Trigonal Ga6P5As from first principles

The starting structure is that of GaP (P6_3mc), with 1/6 of the P replaced by As in one ordered arrangement.

Method
The geometry is from HSE06 (our DFT code, 420 eV cutoff) under symmetry constraints. Values from r2SCAN (our DFT code) and the machine-learned potential PET-MAD-S 1.6+D3(BJ) follow a separate relaxation.

Computing times, on virtual CPUs of a shared Intel Xeon server
Method | k-points | One run
HSE06 (our DFT code) | 4×4×4 | 5.1 min on 2 CPUs
r2SCAN (our DFT code) | 4×4×4 | 2.5 min on 1 CPU
GLLB-SC (GPAW) | 4×4×4 | not given
HISS (our DFT code) | 3×3×3 | 4.5 min on 1 CPU
PET-MAD-S 1.6+D3(BJ) | n/a | under 1 s on 1 CPU
One run is the wall time to compute the 12-atom cell from scratch, at fixed geometry with those k-points, plus any analysis of its bands, orbitals and charges, which differs between methods. Semilocal runs correct the energies, forces and stresses of HISS (our DFT code) for a coarse k-mesh, and a single run's time leaves them out.

The formation energy's elemental references include orthorhombic P.

Structure
The crystal is trigonal (P31m). Its primitive cell in POSCAR format:
Ga6P5As
1.0
6.7166 0 0
-3.3583 5.8167 0
0 0 6.3872
P Ga As
5 6 1
Direct
0 0.3359 0.3742
0.3333 0.6667 0.8741
0.3359 0 0.3742
0.6667 0.3333 0.8741
0.6641 0.6641 0.3742
0 0 0.4893
0 0.3421 0.0024
0.3333 0.6667 0.5015
0.3421 0 0.0024
0.6667 0.3333 0.5015
0.6579 0.6579 0.0024
0 0 0.8734

Stability
At 0 K, PBEsol in our DFT code finds no imaginary vibration at the zone centre.

Properties
Band gap (eV): HSE06 gives 1.99, r2SCAN gives 1.61
Formation energy (eV/atom): HSE06 gives −0.498, r2SCAN gives −0.503, PET-MAD-S 1.6+D3(BJ) gives −0.493
Volume per atom (Å³): HSE06 gives 20.79, r2SCAN gives 20.64, PET-MAD-S 1.6+D3(BJ) gives 20.33
Bulk modulus (GPa): PET-MAD-S 1.6+D3(BJ) gives 80

In HSE06 the gap is direct.